Computed properties of TaNb5Co7 (R3m)

The starting structure is that of Nb6Co7 (R-3m), with 1/6 of the Nb replaced by Ta in one ordered arrangement.

r2SCAN: meta-GGA DFT (our DFT code), gave the structure
PBEsol: plane-wave DFT (our DFT code), relaxed for itself
PET-OMat-S: machine-learned potential, relaxed for itself
HSE06: hybrid DFT (our DFT code), relaxed for itself

Computing times, on virtual CPUs of a shared AMD EPYC server
Method | k-points | One run
r2SCAN (our DFT code) | 7×7×7 | 2.8 min on 1 CPU
r2SCAN (VASP) | 7×7×7 | not given
PBEsol (our DFT code) | 7×7×7 | 44 s on 4 CPUs
TASK (VASP) | 7×7×7 | not given
r2SCAN+rVV10 (our DFT code) | 7×7×7 | 2.1 min on 1 CPU
HSE06 (our DFT code) | 7×7×7 | 90 s on 16 CPUs
HSE03 (our DFT code) | 7×7×7 | 92 s on 16 CPUs
PET-OMat-S | n/a | under 1 s on 1 CPU
PBEsol+DMFT (w2dynamics) | 8×8×8 | not given
One run is the wall time to compute the 13-atom cell from scratch, at fixed geometry with those k-points, plus any analysis of its bands, orbitals and charges, which differs between methods. DMFT's k-points and times are for primitive cells, which can have fewer atoms, and one run covers its bands and all the iterations of its loop.

The properties listed below are for a state with no moment on Co. HSE06 tends to make a metal's bands too wide and its moments too large, so a GGA is often nearer to measurement. The density of states is a broadened average over interpolated bands, and can be 20% or more from the value at the Fermi level itself.

Property | Method and value
Formation energy (eV/atom) | r2SCAN gives −0.066, PBEsol gives −0.225, PET-OMat-S gives −0.185, HSE06 gives 0.220
Bulk modulus (GPa) | PBEsol gives 241, PET-OMat-S gives 195
Density of states within 0.4 eV of E_F (states/eV per atom) | r2SCAN gives 1.19, PBEsol gives 1.27, HSE06 gives 0.64
Shear modulus (GPa) | PBEsol gives 111, PET-OMat-S gives 90

At 0 K, PBEsol finds no imaginary vibration at the zone centre.

The crystal is trigonal (R3m). Its primitive cell in POSCAR format:
TaNb5Co7
1.0
-4.8331 0 0
2.4166 -4.1856 0
2.4166 1.3952 8.6507
Co Nb Ta
7 5 1
Direct
0.0004 0.0002 0.0006
0.6836 0.0887 0.7722
0.1773 0.0887 0.7722
0.6836 0.5949 0.7722
0.3165 0.9113 0.2278
0.8226 0.9113 0.2278
0.3165 0.4052 0.2278
0.3296 0.1648 0.4944
0.6709 0.8355 0.5064
0.6849 0.3424 0.0273
0.315 0.6575 0.9725
0.8961 0.448 0.3441
0.103 0.5515 0.6545